Relaxed structures: TiGeSi

Films of TiGeSi with (010) faces were cut to different thicknesses. Each has the bulk's composition, and bare surfaces. Indices refer to the conventional cell of the ordered crystal (Imm2). The in-plane lattice was held at the bulk's, and all atoms relaxed.

TiGeSi (Imm2), relaxed in PBE (Quantum ESPRESSO):
{"group": "Imm2", "cell": {"a": 3.044, "b": 3.494, "c": 8.618}, "sites": [["Ge", "2a", 0, 0, 0.667], ["Si", "2a", 0, 0, 0.3371], ["Ti", "2a", 0, 0, 0.996]]}

The (010) surface of TiGeSi (Imm2), 3.5 Å film, relaxed in PBE (Quantum ESPRESSO):
6
Lattice="8.6179 0 0 0 3.0441 0 0 0 14.7477" pbc="T T F"
Ge 6.417 1.522 6.205
Si 2.182 1.522 6.394
Ti 0.02 0 6.976
Ti 4.329 1.522 7.772
Si 6.491 0 8.353
Ge 2.108 0 8.543

The (010) surface of TiGeSi (Imm2), 5.2 Å film, relaxed in PBE (Quantum ESPRESSO):
9
Lattice="8.6179 0 0 0 3.0441 0 0 0 16.4954" pbc="T T F"
Ge 7.07 1.522 6.479
Si 1.545 1.522 6.561
Ti 4.31 1.522 6.65
Ti 0.012 0 8.248
Ge 2.848 0 8.248
Si 5.759 0 8.248
Ti 4.31 1.522 9.846
Si 1.545 1.522 9.935
Ge 7.07 1.522 10.016

The (010) surface of TiGeSi (Imm2), 7.0 Å film, relaxed in PBE (Quantum ESPRESSO):
12
Lattice="8.6179 0 0 0 3.0441 0 0 0 18.2431" pbc="T T F"
Ge 6.947 1.522 6.412
Si 1.694 1.522 6.504
Ti 4.304 1.522 6.554
Ti 0.031 0 8.082
Si 5.671 0 8.246
Ge 2.897 0 8.321
Ge 7.206 1.522 9.922
Si 1.362 1.522 9.997
Ti 4.34 1.522 10.161
Si 6.003 0 11.739
Ti 8.613 0 11.689
Ge 2.638 0 11.831

The (010) surface of TiGeSi (Imm2), 8.7 Å film, relaxed in PBE (Quantum ESPRESSO):
15
Lattice="8.6179 0 0 0 3.0441 0 0 0 19.9908" pbc="T T F"
Ge 6.983 1.522 6.396
Si 1.661 1.522 6.489
Ti 4.306 1.522 6.604
Ti 0.022 0 8.074
Si 5.76 0 8.221
Ge 2.839 0 8.297
Si 1.252 1.522 9.995
Ti 4.371 1.522 9.995
Ge 7.252 1.522 9.995
Ge 2.839 0 11.694
Si 5.76 0 11.769
Ti 0.022 0 11.917
Ti 4.306 1.522 13.387
Si 1.661 1.522 13.502
Ge 6.983 1.522 13.595
